Relaxed structures: Mg2Y3

Hydrostatic pressure was applied to Mg2Y3. The atoms and the lattice relaxed at each pressure.

Mg2Y3 (P4/mmm), relaxed in PBEsol (VASP):
{"group": "P4/mmm", "cell": {"a": 3.69, "c": 20.174}, "sites": [["Mg", "2h", 0.5, 0.5, 0.0955], ["Mg", "2h", 0.5, 0.5, 0.2859], ["Y", "1a", 0, 0, 0], ["Y", "1d", 0.5, 0.5, 0.5], ["Y", "2g", 0, 0, 0.1904], ["Y", "2g", 0, 0, 0.383]]}

Mg2Y3 (P4/mmm), relaxed in optPBE-vdW (VASP):
{"group": "P4/mmm", "cell": {"a": 3.733, "c": 20.402}, "sites": [["Mg", "2h", 0.5, 0.5, 0.0953], ["Mg", "2h", 0.5, 0.5, 0.2851], ["Y", "1a", 0, 0, 0], ["Y", "1d", 0.5, 0.5, 0.5], ["Y", "2g", 0, 0, 0.1899], ["Y", "2g", 0, 0, 0.382]]}

Mg2Y3 (P4/mmm), relaxed in LDA (GPAW):
{"group": "P4/mmm", "cell": {"a": 3.642, "c": 19.816}, "sites": [["Mg", "2h", 0.5, 0.5, 0.0955], ["Mg", "2h", 0.5, 0.5, 0.2862], ["Y", "1a", 0, 0, 0], ["Y", "1d", 0.5, 0.5, 0.5], ["Y", "2g", 0, 0, 0.1905], ["Y", "2g", 0, 0, 0.3831]]}

Mg2Y3 (P4/mmm), relaxed in optB88-vdW (SIESTA):
{"group": "P4/mmm", "cell": {"a": 3.713, "c": 20.234}, "sites": [["Mg", "2h", 0.5, 0.5, 0.0953], ["Mg", "2h", 0.5, 0.5, 0.2859], ["Y", "1a", 0, 0, 0], ["Y", "1d", 0.5, 0.5, 0.5], ["Y", "2g", 0, 0, 0.1901], ["Y", "2g", 0, 0, 0.3831]]}

Mg2Y3 (P4/mmm), at 1.5 GPa, relaxed in r2SCAN (VASP):
{"group": "P4/mmm", "cell": {"a": 3.722, "c": 20.209}, "sites": [["Mg", "2h", 0.5, 0.5, 0.0954], ["Mg", "2h", 0.5, 0.5, 0.2848], ["Y", "1a", 0, 0, 0], ["Y", "1d", 0.5, 0.5, 0.5], ["Y", "2g", 0, 0, 0.1901], ["Y", "2g", 0, 0, 0.3807]]}

Mg2Y3 (P4/mmm), at 1.5 GPa, relaxed in PBEsol (VASP):
{"group": "P4/mmm", "cell": {"a": 3.655, "c": 19.886}, "sites": [["Mg", "2h", 0.5, 0.5, 0.0956], ["Mg", "2h", 0.5, 0.5, 0.2862], ["Y", "1a", 0, 0, 0], ["Y", "1d", 0.5, 0.5, 0.5], ["Y", "2g", 0, 0, 0.1906], ["Y", "2g", 0, 0, 0.3831]]}

Mg2Y3 (P4/mmm), at 1.5 GPa, relaxed in optPBE-vdW (VASP):
{"group": "P4/mmm", "cell": {"a": 3.696, "c": 20.1}, "sites": [["Mg", "2h", 0.5, 0.5, 0.0954], ["Mg", "2h", 0.5, 0.5, 0.2854], ["Y", "1a", 0, 0, 0], ["Y", "1d", 0.5, 0.5, 0.5], ["Y", "2g", 0, 0, 0.1902], ["Y", "2g", 0, 0, 0.382]]}

Mg2Y3 (P4/mmm), at 3 GPa, relaxed in r2SCAN (VASP):
{"group": "P4/mmm", "cell": {"a": 3.688, "c": 19.956}, "sites": [["Mg", "2h", 0.5, 0.5, 0.0955], ["Mg", "2h", 0.5, 0.5, 0.2852], ["Y", "1a", 0, 0, 0], ["Y", "1d", 0.5, 0.5, 0.5], ["Y", "2g", 0, 0, 0.1903], ["Y", "2g", 0, 0, 0.381]]}

Mg2Y3 (P4/mmm), at 3 GPa, relaxed in PBEsol (VASP):
{"group": "P4/mmm", "cell": {"a": 3.623, "c": 19.632}, "sites": [["Mg", "2h", 0.5, 0.5, 0.0957], ["Mg", "2h", 0.5, 0.5, 0.2865], ["Y", "1a", 0, 0, 0], ["Y", "1d", 0.5, 0.5, 0.5], ["Y", "2g", 0, 0, 0.1907], ["Y", "2g", 0, 0, 0.3833]]}

Mg2Y3 (P4/mmm), at 3 GPa, relaxed in optPBE-vdW (VASP):
{"group": "P4/mmm", "cell": {"a": 3.664, "c": 19.834}, "sites": [["Mg", "2h", 0.5, 0.5, 0.0955], ["Mg", "2h", 0.5, 0.5, 0.2857], ["Y", "1a", 0, 0, 0], ["Y", "1d", 0.5, 0.5, 0.5], ["Y", "2g", 0, 0, 0.1904], ["Y", "2g", 0, 0, 0.3821]]}

Mg2Y3 (P4/mmm), at 4.5 GPa, relaxed in r2SCAN (VASP):
{"group": "P4/mmm", "cell": {"a": 3.659, "c": 19.708}, "sites": [["Mg", "2h", 0.5, 0.5, 0.0956], ["Mg", "2h", 0.5, 0.5, 0.2857], ["Y", "1a", 0, 0, 0], ["Y", "1d", 0.5, 0.5, 0.5], ["Y", "2g", 0, 0, 0.1906], ["Y", "2g", 0, 0, 0.3813]]}

Mg2Y3 (P4/mmm), at 4.5 GPa, relaxed in PBEsol (VASP):
{"group": "P4/mmm", "cell": {"a": 3.595, "c": 19.402}, "sites": [["Mg", "2h", 0.5, 0.5, 0.0957], ["Mg", "2h", 0.5, 0.5, 0.2868], ["Y", "1a", 0, 0, 0], ["Y", "1d", 0.5, 0.5, 0.5], ["Y", "2g", 0, 0, 0.1908], ["Y", "2g", 0, 0, 0.3834]]}

Mg2Y3 (P4/mmm), at 4.5 GPa, relaxed in optPBE-vdW (VASP):
{"group": "P4/mmm", "cell": {"a": 3.634, "c": 19.595}, "sites": [["Mg", "2h", 0.5, 0.5, 0.0956], ["Mg", "2h", 0.5, 0.5, 0.286], ["Y", "1a", 0, 0, 0], ["Y", "1d", 0.5, 0.5, 0.5], ["Y", "2g", 0, 0, 0.1905], ["Y", "2g", 0, 0, 0.3823]]}

Mg2Y3 (P4/mmm), at 6 GPa, relaxed in r2SCAN (VASP):
{"group": "P4/mmm", "cell": {"a": 3.632, "c": 19.476}, "sites": [["Mg", "2h", 0.5, 0.5, 0.0957], ["Mg", "2h", 0.5, 0.5, 0.286], ["Y", "1a", 0, 0, 0], ["Y", "1d", 0.5, 0.5, 0.5], ["Y", "2g", 0, 0, 0.1908], ["Y", "2g", 0, 0, 0.3816]]}

Mg2Y3 (P4/mmm), at 6 GPa, relaxed in PBEsol (VASP):
{"group": "P4/mmm", "cell": {"a": 3.567, "c": 19.21}, "sites": [["Mg", "2h", 0.5, 0.5, 0.0958], ["Mg", "2h", 0.5, 0.5, 0.287], ["Y", "1a", 0, 0, 0], ["Y", "1d", 0.5, 0.5, 0.5], ["Y", "2g", 0, 0, 0.1909], ["Y", "2g", 0, 0, 0.3836]]}

Mg2Y3 (P4/mmm), at 6 GPa, relaxed in optPBE-vdW (VASP):
{"group": "P4/mmm", "cell": {"a": 3.606, "c": 19.388}, "sites": [["Mg", "2h", 0.5, 0.5, 0.0956], ["Mg", "2h", 0.5, 0.5, 0.2862], ["Y", "1a", 0, 0, 0], ["Y", "1d", 0.5, 0.5, 0.5], ["Y", "2g", 0, 0, 0.1906], ["Y", "2g", 0, 0, 0.3824]]}

Mg2Y3 (P4/mmm), at 6 GPa, relaxed in LDA (GPAW):
{"group": "P4/mmm", "cell": {"a": 3.522, "c": 18.995}, "sites": [["Mg", "2h", 0.5, 0.5, 0.0958], ["Mg", "2h", 0.5, 0.5, 0.2872], ["Y", "1a", 0, 0, 0], ["Y", "1d", 0.5, 0.5, 0.5], ["Y", "2g", 0, 0, 0.191], ["Y", "2g", 0, 0, 0.3837]]}

Mg2Y3 (P4/mmm), at 6 GPa, relaxed in optB88-vdW (SIESTA):
{"group": "P4/mmm", "cell": {"a": 3.584, "c": 19.373}, "sites": [["Mg", "2h", 0.5, 0.5, 0.0959], ["Mg", "2h", 0.5, 0.5, 0.2869], ["Y", "1a", 0, 0, 0], ["Y", "1d", 0.5, 0.5, 0.5], ["Y", "2g", 0, 0, 0.1909], ["Y", "2g", 0, 0, 0.3833]]}
